K2CrTa5O15 (Cmmm)

The starting structure is that of K2YNb5O15 (Cmmm), with Y replaced by Cr, and Nb replaced by Ta.

Method
VASP relaxed the atoms and the lattice in PBE+U, with PBE PAW potentials (O, K_sv, Cr_pv, Ta_pv), a 520 eV cutoff, Gaussian smearing of 0.05 eV, U = 3.7 eV on Cr d and 3×3×6 k-points along the computed cell's own vectors. r2SCAN was run once at that geometry, with no U, from the same starting spins. Its potential for Cr has the 3p shell in the core. The spins are collinear and spin–orbit coupling is left out, so no moment has an orbital part. An atom's moment is the part within a sphere round it, so the atoms' moments needn't add up to the cell's. In a test, such moments on V to Ni lay typically 0.2 to 0.4 μB from measured ordered moments.

Computing times, on virtual CPUs of a shared Intel Xeon server
Method | k-points | Work | Runs | Total CPU time
PBE+U (VASP) | 3×3×6 | 1 cell of 23 atoms, relaxed | 3 | 55 min
r2SCAN (VASP) | 3×3×6 | 1 cell of 23 atoms, fixed geometry | 1 | 85 min
A total includes any relaxation, mostly from another method's geometry, and further runs for band edges, spin states, other properties or references, whose cells and meshes can differ.

A machine-learned potential finds that the relaxed structure, once disturbed, distorts and gains about 33 meV per atom or more. The PBE+U formation energy is against the pure elements, each relaxed by the same method but with no U on Cr. It includes the fitted corrections of Wang et al. (2021) that the Materials Project uses: −0.687 eV for each O and −1.999 eV for each Cr. In a test on known compounds, such values lay typically 0.05 eV per atom from measured enthalpies, and over 0.18 in one case of ten. It doesn't show whether the crystal is stable against other compounds.

Structure
The crystal is orthorhombic (Cmmm). Its 23-atom cell in POSCAR format:
K2CrTa5O15
1.0
5.1356 -7.7136 0
5.1356 7.7136 0
0 0 3.8833
O K Cr Ta
15 2 1 5
Direct
0.115 0.115 0.5
0.173 0.827 0.5
0.2706 0.4544 0.5
0.827 0.173 0.5
0.885 0.885 0.5
0.2691 0.0449 0
0.7309 0.9551 0
0.5456 0.7294 0.5
0.0449 0.2691 0
0.5 0 0.5
0.4544 0.2706 0.5
0.9551 0.7309 0
0.5 0.5 0
0.7294 0.5456 0.5
0 0.5 0.5
0.3038 0.6962 0
0.6962 0.3038 0
0 0 0
0.3147 0.0531 0.5
0.0531 0.3147 0.5
0.6853 0.9469 0.5
0.9469 0.6853 0.5
0.5 0.5 0.5

Spin moments in μB, in the same order of atoms:
PBE+U: −0.14 0.00 0.00 0.00 −0.14 −0.01 −0.01 0.00 −0.01 0.00 0.00 −0.01 0.00 0.00 0.00 0.00 0.00 3.22 0.01 0.01 0.01 0.01 0.00
r2SCAN: −0.13 0.00 0.00 0.00 −0.13 0.00 0.00 0.00 0.00 0.00 0.00 0.00 0.00 0.00 0.00 0.00 0.00 3.17 0.01 0.01 0.01 0.01 0.00

Results
Property | Method and value
Net spin moment of the 23-atom cell | PBE+U gives 3.00 μB, r2SCAN gives 3.00 μB
Formation energy | PBE+U gives −3.064 eV/atom
Volume | PBE+U gives 13.38 Å³ per atom

In PBE+U the state given has parallel spins, and a gap at the computed k-points. Its spins started with sizes of 4 μB on Cr. The crystal was relaxed from a start with parallel spins. No other order was tried, so the true one is left open. The relaxation kept the symmetry of the atoms and their starting spins. Any distortions of under 0.02 Å were then averaged out.